Relaxed structures: In8TeS3Se4

A uniaxial stress strained In8TeS3Se4 along [1-100]. Positive strain is tensile. Indices refer to the conventional cell of the ordered crystal (P3m1). The atoms and the rest of the lattice relaxed, so that the only stress is the imposed one.

In8TeS3Se4 (P3m1), relaxed in PBE+D3(BJ) (VASP):
{"group": "P3m1", "cell": {"a": 4.014, "c": 33.212}, "sites": [["In", "1a", 0, 0, 0.3299], ["In", "1a", 0, 0, 0.414], ["In", "1a", 0, 0, 0.8312], ["In", "1a", 0, 0, 0.9154], ["In", "1c", "2/3", "1/3", 0.0766], ["In", "1c", "2/3", "1/3", 0.1608], ["In", "1c", "2/3", "1/3", 0.5946], ["In", "1c", "2/3", "1/3", 0.6785], ["S", "1a", 0, 0, 0.0434], ["S", "1a", 0, 0, 0.7117], ["S", "1c", "2/3", "1/3", 0.7981], ["Se", "1a", 0, 0, 0.2], ["Se", "1c", "2/3", "1/3", 0.2908], ["Se", "1c", "2/3", "1/3", 0.4533], ["Se", "1c", "2/3", "1/3", 0.9544], ["Te", "1a", 0, 0, 0.5474]]}

In8TeS3Se4 (P3m1), -2% uniaxial strain along [1-100], relaxed in r2SCAN+D3(BJ) (VASP):
{"group": "Cm", "cell": {"a": 6.798, "b": 4.03, "c": 33.739, "beta": 90.01}, "sites": [["In", "2a", 0.1663, 0.5, 0.4041], ["In", "2a", 0.1678, 0.5, 0.84], ["In", "2a", 0.169, 0.5, 0.9227], ["In", "2a", 0.1695, 0.5, 0.3218], ["In", "2a", 0.4979, 0.5, 0.168], ["In", "2a", 0.4985, 0.5, 0.6697], ["In", "2a", 0.4986, 0.5, 0.5872], ["In", "2a", 0.4989, 0.5, 0.0853], ["S", "2a", 0.0054, 0, 0.9554], ["S", "2a", 0.0057, 0, 0.2891], ["S", "2a", 0.1616, 0.5, 0.2006], ["Se", "2a", 0.0047, 0, 0.8018], ["Se", "2a", 0.1617, 0.5, 0.7079], ["Se", "2a", 0.1618, 0.5, 0.5489], ["Se", "2a", 0.162, 0.5, 0.0471], ["Te", "2a", 0.0039, 0, 0.4503]]}

In8TeS3Se4 (P3m1), -2% uniaxial strain along [1-100], relaxed in PBE+D3(BJ) (VASP):
{"group": "Cm", "cell": {"a": 6.813, "b": 4.038, "c": 33.366, "beta": 90.01}, "sites": [["In", "2a", 0.1662, 0.5, 0.4053], ["In", "2a", 0.1682, 0.5, 0.8393], ["In", "2a", 0.1694, 0.5, 0.9231], ["In", "2a", 0.1698, 0.5, 0.3218], ["In", "2a", 0.4975, 0.5, 0.1685], ["In", "2a", 0.4983, 0.5, 0.6699], ["In", "2a", 0.4985, 0.5, 0.5862], ["In", "2a", 0.4985, 0.5, 0.0847], ["S", "2a", 0.0059, 0, 0.9567], ["S", "2a", 0.0061, 0, 0.2884], ["S", "2a", 0.1611, 0.5, 0.202], ["Se", "2a", 0.0052, 0, 0.7998], ["Se", "2a", 0.1614, 0.5, 0.7093], ["Se", "2a", 0.1615, 0.5, 0.0454], ["Se", "2a", 0.1615, 0.5, 0.5467], ["Te", "2a", 0.0042, 0, 0.4528]]}

In8TeS3Se4 (P3m1), -1% uniaxial strain along [1-100], relaxed in r2SCAN+D3(BJ) (VASP):
{"group": "Cm", "cell": {"a": 6.867, "b": 4.017, "c": 33.664, "beta": 90.01}, "sites": [["In", "2a", 0.1661, 0.5, 0.5959], ["In", "2a", 0.1667, 0.5, 0.16], ["In", "2a", 0.1676, 0.5, 0.6785], ["In", "2a", 0.1679, 0.5, 0.0771], ["In", "2a", 0.4991, 0.5, 0.8318], ["In", "2a", 0.4997, 0.5, 0.3302], ["In", "2a", 0.4997, 0.5, 0.9148], ["In", "2a", 0.4998, 0.5, 0.4129], ["S", "2a", 0.0024, 0, 0.7109], ["S", "2a", 0.0026, 0, 0.0446], ["S", "2a", 0.1642, 0.5, 0.7994], ["Se", "2a", 0.0018, 0, 0.198], ["Se", "2a", 0.1647, 0.5, 0.2921], ["Se", "2a", 0.1647, 0.5, 0.9528], ["Se", "2a", 0.1648, 0.5, 0.4511], ["Te", "2a", 0.0015, 0, 0.5498]]}

In8TeS3Se4 (P3m1), -1% uniaxial strain along [1-100], relaxed in PBE+D3(BJ) (VASP):
{"group": "Cm", "cell": {"a": 6.882, "b": 4.025, "c": 33.295, "beta": 90.05}, "sites": [["In", "2a", 0, 0, 0.33], ["In", "2a", 0.0002, 0, 0.9153], ["In", "2a", 0.1663, 0.5, 0.1608], ["In", "2a", 0.1664, 0.5, 0.5947], ["In", "2a", 0.1671, 0.5, 0.6783], ["In", "2a", 0.1675, 0.5, 0.0767], ["In", "2a", 0.4992, 0.5, 0.8313], ["In", "2a", 0.4999, 0.5, 0.4139], ["S", "2a", 0.0021, 0, 0.7117], ["S", "2a", 0.0022, 0, 0.0433], ["S", "2a", 0.1643, 0.5, 0.798], ["Se", "2a", 0.0016, 0, 0.2], ["Se", "2a", 0.1647, 0.5, 0.2908], ["Se", "2a", 0.165, 0.5, 0.4533], ["Se", "2a", 0.1652, 0.5, 0.9545], ["Te", "2a", 0.0015, 0, 0.5473]]}

In8TeS3Se4 (P3m1), +1% uniaxial strain along [1-100], relaxed in r2SCAN+D3(BJ) (VASP):
{"group": "Cm", "cell": {"a": 7.006, "b": 3.994, "c": 33.491, "beta": 90.03}, "sites": [["In", "2a", 0.3332, 0, 0.404], ["In", "2a", 0.3342, 0, 0.9234], ["In", "2a", 0.3344, 0, 0.321], ["In", "2a", 0.3344, 0, 0.84], ["In", "2a", 0.4988, 0.5, 0.1685], ["In", "2a", 0.4993, 0.5, 0.0851], ["In", "2a", 0.4994, 0.5, 0.5869], ["In", "2a", 0.4995, 0.5, 0.6701], ["S", "2a", 0.0022, 0, 0.2889], ["S", "2a", 0.0024, 0, 0.9555], ["S", "2a", 0.3309, 0, 0.2005], ["Se", "2a", 0.0026, 0, 0.8022], ["Se", "2a", 0.331, 0, 0.0473], ["Se", "2a", 0.331, 0, 0.549], ["Se", "2a", 0.3313, 0, 0.7079], ["Te", "2a", 0.0019, 0, 0.4499]]}

In8TeS3Se4 (P3m1), +1% uniaxial strain along [1-100], relaxed in PBE+D3(BJ) (VASP):
{"group": "Cm", "cell": {"a": 7.021, "b": 4.003, "c": 33.122, "beta": 90.02}, "sites": [["In", "2a", 0, 0, 0.3297], ["In", "2a", 0.0001, 0, 0.4141], ["In", "2a", 0.3324, 0, 0.5947], ["In", "2a", 0.333, 0, 0.1609], ["In", "2a", 0.3341, 0, 0.0764], ["In", "2a", 0.3343, 0, 0.6788], ["In", "2a", 0.4994, 0.5, 0.831], ["In", "2a", 0.5, 0.5, 0.9155], ["S", "2a", 0.002, 0, 0.0433], ["S", "2a", 0.0023, 0, 0.7118], ["S", "2a", 0.3313, 0, 0.7981], ["Se", "2a", 0.0013, 0, 0.1999], ["Se", "2a", 0.3317, 0, 0.2908], ["Se", "2a", 0.3317, 0, 0.9543], ["Se", "2a", 0.3319, 0, 0.4532], ["Te", "2a", 0.0011, 0, 0.5476]]}

In8TeS3Se4 (P3m1), +2% uniaxial strain along [1-100], relaxed in r2SCAN+D3(BJ) (VASP):
{"group": "Cm", "cell": {"a": 7.075, "b": 3.984, "c": 33.391, "beta": 90.0}, "sites": [["In", "2a", 0.333, 0, 0.404], ["In", "2a", 0.3343, 0, 0.84], ["In", "2a", 0.3355, 0, 0.3207], ["In", "2a", 0.3356, 0, 0.9236], ["In", "2a", 0.4979, 0.5, 0.1686], ["In", "2a", 0.4989, 0.5, 0.6703], ["In", "2a", 0.4989, 0.5, 0.5868], ["In", "2a", 0.499, 0.5, 0.085], ["S", "2a", 0.0046, 0, 0.2888], ["S", "2a", 0.0048, 0, 0.9556], ["S", "2a", 0.3288, 0, 0.2005], ["Se", "2a", 0.004, 0, 0.8023], ["Se", "2a", 0.3292, 0, 0.0474], ["Se", "2a", 0.3293, 0, 0.7079], ["Se", "2a", 0.3293, 0, 0.549], ["Te", "2a", 0.0034, 0, 0.4497]]}

In8TeS3Se4 (P3m1), +2% uniaxial strain along [1-100], relaxed in PBE+D3(BJ) (VASP):
{"group": "Cm", "cell": {"a": 7.091, "b": 3.994, "c": 33.024, "beta": 90.01}, "sites": [["In", "2a", 0.3325, 0, 0.4053], ["In", "2a", 0.3337, 0, 0.839], ["In", "2a", 0.3353, 0, 0.9238], ["In", "2a", 0.3356, 0, 0.3209], ["In", "2a", 0.498, 0.5, 0.1693], ["In", "2a", 0.4993, 0.5, 0.0845], ["In", "2a", 0.4993, 0.5, 0.6704], ["In", "2a", 0.4995, 0.5, 0.5857], ["S", "2a", 0.0045, 0, 0.9567], ["S", "2a", 0.0047, 0, 0.2882], ["S", "2a", 0.3289, 0, 0.202], ["Se", "2a", 0.0034, 0, 0.8002], ["Se", "2a", 0.3295, 0, 0.0458], ["Se", "2a", 0.3297, 0, 0.7092], ["Se", "2a", 0.3298, 0, 0.5467], ["Te", "2a", 0.003, 0, 0.4523]]}

In8TeS3Se4 (P3m1), +2% uniaxial strain along [1-100], other dimensions held, relaxed in r2SCAN+D3(BJ) (VASP):
{"group": "Cm", "cell": {"a": 7.075, "b": 4.005, "c": 33.586, "beta": 90.0}, "sites": [["In", "2a", 0.3331, 0, 0.4038], ["In", "2a", 0.3343, 0, 0.8402], ["In", "2a", 0.3351, 0, 0.3208], ["In", "2a", 0.3351, 0, 0.9235], ["In", "2a", 0.4984, 0.5, 0.1685], ["In", "2a", 0.499, 0.5, 0.0852], ["In", "2a", 0.4991, 0.5, 0.6701], ["In", "2a", 0.4992, 0.5, 0.587], ["S", "2a", 0.0037, 0, 0.2892], ["S", "2a", 0.0037, 0, 0.9551], ["S", "2a", 0.3297, 0, 0.2], ["Se", "2a", 0.0033, 0, 0.8028], ["Se", "2a", 0.33, 0, 0.0479], ["Se", "2a", 0.3301, 0, 0.7074], ["Se", "2a", 0.3302, 0, 0.5495], ["Te", "2a", 0.0027, 0, 0.4491]]}

In8TeS3Se4 (P3m1), +2% uniaxial strain along [1-100], other dimensions held, relaxed in PBE+D3(BJ) (VASP):
{"group": "Cm", "cell": {"a": 7.091, "b": 4.014, "c": 33.212, "beta": 90.0}, "sites": [["In", "2a", 0.3326, 0, 0.4052], ["In", "2a", 0.3333, 0, 0.8393], ["In", "2a", 0.3346, 0, 0.9237], ["In", "2a", 0.335, 0, 0.321], ["In", "2a", 0.4986, 0.5, 0.1691], ["In", "2a", 0.4996, 0.5, 0.0846], ["In", "2a", 0.4997, 0.5, 0.6702], ["In", "2a", 0.4999, 0.5, 0.5859], ["S", "2a", 0.0033, 0, 0.9563], ["S", "2a", 0.0036, 0, 0.2886], ["S", "2a", 0.3299, 0, 0.2015], ["Se", "2a", 0.0025, 0, 0.8007], ["Se", "2a", 0.3305, 0, 0.0462], ["Se", "2a", 0.3306, 0, 0.7087], ["Se", "2a", 0.3308, 0, 0.5473], ["Te", "2a", 0.0023, 0, 0.4517]]}
